Computed properties of Au4InPd7 (P-43m)

Au4InPd7 was derived from AuIn2 (Fm-3m) by replacing 87.5% of the In by Pd in an ordered pattern.

Our DFT code relaxed the cell in r2SCAN, with our DFT code's soft PAW datasets, plane waves to 500 eV, Gaussian smearing of 0.1 eV. A copy was also relaxed with the hybrid HSE06 (our DFT code), PBEsol (our DFT code) and the machine-learned potential SevenNet-0.

Computing times, on virtual CPUs of a shared AMD EPYC server
Method | k-points | One run
r2SCAN (our DFT code) | 5×5×5 | 66 s on 1 CPU
PBEsol (our DFT code) | 5×5×5 | 40 s on 1 CPU
rSCAN (VASP) | 5×5×5 | not given
OFR2 (VASP) | 5×5×5 | not given
HSE06 (our DFT code) | 5×5×5 | 85 s on 8 CPUs
SevenNet-0 | n/a | under 1 s on 1 CPU
PBEsol+DMFT (w2dynamics) | 6×6×6 | not given
One run is the wall time to compute the 12-atom cell from scratch, at fixed geometry with those k-points, plus any analysis of its bands, orbitals and charges, which differs between methods. DMFT's k-points and times are for primitive cells, which can have fewer atoms, and one run covers its bands and all the iterations of its loop.

A machine-learned potential finds that this structure, once disturbed, distorts and gains at least 323 meV per atom. HSE06 tends to make a metal's bands too wide and its moments too large, so a GGA is often nearer to measurement. The density of states is a broadened average over interpolated bands, and can be 20% or more from the value at the Fermi level itself.

The crystal is cubic (P-43m). Its primitive cell in extended XYZ format, in Å:
12
Lattice="0 6.1501 0 6.1501 0 0 0 0 -6.1501" pbc="T T T"
Pd 1.538 1.538 -4.613
Pd 4.613 1.538 -1.538
Pd 1.538 4.613 -1.538
Pd 4.613 4.613 -4.613
Pd 4.613 4.613 -1.538
Pd 1.538 4.613 -4.613
Pd 4.613 1.538 -4.613
In 1.538 1.538 -1.538
Au 6.142 6.142 -6.142
Au 3.083 6.142 -3.083
Au 6.142 3.083 -3.083
Au 3.083 3.083 -6.142

At 0 K, r2SCAN finds it unstable, with imaginary vibration at the zone centre (down to 27i cm⁻¹). In r2SCAN it is unstable against its elements.

Method | Formation energy (eV/atom) | Volume per atom (Å³) | Density of states within 0.4 eV of E_F (states/eV per atom)
r2SCAN | 0.171 | 19.38 | 1.07
HSE06 | 0.149 | 19.56 | 0.46
PBEsol | 0.260 | 18.89 | 1.20
SevenNet-0 | 0.191 | 20.16 | n/a

It has no band gap in r2SCAN, and the states at the Fermi level are mainly Pd d. It has none in HSE06 either. Dynamical mean-field theory (PBEsol+DMFT in w2dynamics; U = 5.1 eV and J = 0.7 eV on Pd d) describes the paramagnet at 600 K. Such results depend on U and J. The paramagnet is a Fermi liquid. It has a mass enhancement of 1.1 and no large unscreened d moment.